Relaxed structures: TiTaNb2Co8

One point defect at a time was put into TiTaNb2Co8: Nb-on-Co antisite (site 2 of 2); Nb vacancy; Ta-on-Nb antisite. The perfect cell has 24 atoms. Its lattice was held, and the atoms relaxed.

TiTaNb2Co8 (P-4m2), spin-polarized, relaxed in r2SCAN:
{"group": "P-4m2", "cell": {"a": 4.771, "c": 6.748}, "sites": [["Co", "4j", 0, 0.2487, 0.1268], ["Co", "4k", 0.2492, 0.5, 0.3769], ["Nb", "2g", 0, 0.5, 0.7514], ["Ta", "1b", 0.5, 0.5, 0], ["Ti", "1d", 0, 0, 0.5]]}

A neutral Nb-on-Co antisite (site 2 of 2) in TiTaNb2Co8 (P-4m2), 24-atom cell, spin-polarized, relaxed in r2SCAN (doubtful):
24
Lattice="-4.7708 4.7708 0 -4.7708 -4.7708 0 4.7708 0 6.7478" pbc="T T T"
Co -3.512 0 0.838
Co -1.185 0 0.847
Co -8.416 0 0.862
Nb -5.954 0 0.855
Nb -4.762 -2.459 1.725
Nb -4.762 2.459 1.725
Co -2.364 -1.188 2.525
Co -2.364 1.188 2.525
Co -2.437 -3.558 2.59
Co -2.437 3.558 2.59
Ti -4.68 0 3.391
Ti -0.041 0 3.454
Co -1.19 -2.377 4.205
Co -3.581 -2.334 4.206
Co -3.581 2.334 4.206
Co -1.19 2.377 4.205
Nb 2.424 0 4.989
Nb -2.456 0 5.07
Co 0.049 -1.213 5.839
Co 0.049 1.213 5.839
Co -0.02 -3.58 5.901
Co -0.02 3.58 5.901
Ta 2.36 -2.311 6.716
Ta 2.36 2.311 6.716

A neutral Nb-on-Co antisite (site 2 of 2) in TiTaNb2Co8 (P-4m2), 24-atom cell, spin-polarized, relaxed in PBEsol:
24
Lattice="-4.683 4.683 0 -4.683 -4.683 0 4.683 0 6.624" pbc="T T T"
Co -8.228 0 0.815
Nb -5.844 0 0.838
Co -3.473 0 0.847
Co -1.169 0 0.825
Nb -4.661 -2.466 1.73
Nb -4.661 2.466 1.73
Co -2.38 -3.496 2.52
Co -2.308 -1.167 2.478
Co -2.308 1.167 2.478
Co -2.38 3.496 2.52
Ti -4.605 0 3.346
Ti -0.031 0 3.392
Co -1.168 -2.338 4.145
Co -3.517 -2.248 4.138
Co -3.517 2.248 4.138
Co -1.168 2.338 4.145
Nb -2.407 0 4.92
Nb 2.362 0 4.851
Co -0.025 -3.513 5.79
Co 0.042 -1.192 5.75
Co 0.042 1.192 5.75
Co -0.025 3.513 5.79
Ta 2.3 -2.221 6.588
Ta 2.3 2.221 6.588

A neutral Nb vacancy in TiTaNb2Co8 (P-4m2), 24-atom cell, spin-polarized, relaxed in r2SCAN (doubtful):
{"group": "Fmm2", "cell": {"a": 9.542, "b": 9.542, "c": 13.496}, "sites": [["Co", "8c", 0, 0.1249, 0.3107], ["Co", "8c", 0, 0.1257, 0.8144], ["Co", "8d", 0.1236, 0, 0.9404], ["Co", "8d", 0.1257, 0, 0.4356], ["Co", "16e", 0.1243, 0.2475, 0.6863], ["Co", "16e", 0.2493, 0.1251, 0.5621], ["Nb", "4a", 0, 0, 0.1247], ["Nb", "8b", 0.25, 0.25, 0.3743], ["Ta", "8d", 0.235, 0, 0.743], ["Ti", "8c", 0, 0.2242, 0.5113]]}

A neutral Nb vacancy in TiTaNb2Co8 (P-4m2), 24-atom cell, spin-polarized, relaxed in PBEsol:
{"group": "Fmm2", "cell": {"a": 9.366, "b": 9.366, "c": 13.248}, "sites": [["Co", "8c", 0, 0.1228, 0.3122], ["Co", "8c", 0, 0.1286, 0.8148], ["Co", "8d", 0.1225, 0, 0.9368], ["Co", "8d", 0.13, 0, 0.4327], ["Co", "16e", 0.1255, 0.2459, 0.1892], ["Co", "16e", 0.246, 0.1251, 0.061], ["Nb", "4a", 0, 0, 0.1206], ["Nb", "8b", 0.25, 0.25, 0.378], ["Ta", "8d", 0.2276, 0, 0.7386], ["Ti", "8c", 0, 0.2177, 0.515]]}

A neutral Ta-on-Nb antisite in TiTaNb2Co8 (P-4m2), 24-atom cell, spin-polarized, relaxed in r2SCAN:
{"group": "Fmm2", "cell": {"a": 9.542, "b": 9.542, "c": 13.496}, "sites": [["Co", "8c", 0, 0.1252, 0.8127], ["Co", "8c", 0, 0.1258, 0.3135], ["Co", "8d", 0.124, 0, 0.4391], ["Co", "8d", 0.1248, 0, 0.9384], ["Co", "16e", 0.1241, 0.2496, 0.6862], ["Co", "16e", 0.2492, 0.1252, 0.5619], ["Nb", "4a", 0, 0, 0.1254], ["Nb", "8b", 0.25, 0.25, 0.3742], ["Ta", "4a", 0, 0, 0.6259], ["Ta", "8d", 0.2486, 0, 0.2509], ["Ti", "8c", 0, 0.249, 0.9992]]}

A neutral Ta-on-Nb antisite in TiTaNb2Co8 (P-4m2), 24-atom cell, spin-polarized, relaxed in PBEsol:
{"group": "Fmm2", "cell": {"a": 9.366, "b": 9.366, "c": 13.248}, "sites": [["Co", "8c", 0, 0.1243, 0.8122], ["Co", "8c", 0, 0.1248, 0.3127], ["Co", "8d", 0.1239, 0, 0.4378], ["Co", "8d", 0.1245, 0, 0.9371], ["Co", "16e", 0.1251, 0.2495, 0.6872], ["Co", "16e", 0.2491, 0.1253, 0.5629], ["Nb", "4a", 0, 0, 0.122], ["Nb", "8b", 0.25, 0.25, 0.3777], ["Ta", "4a", 0, 0, 0.6227], ["Ta", "8d", 0.2484, 0, 0.2504], ["Ti", "8c", 0, 0.2489, 0.9996]]}
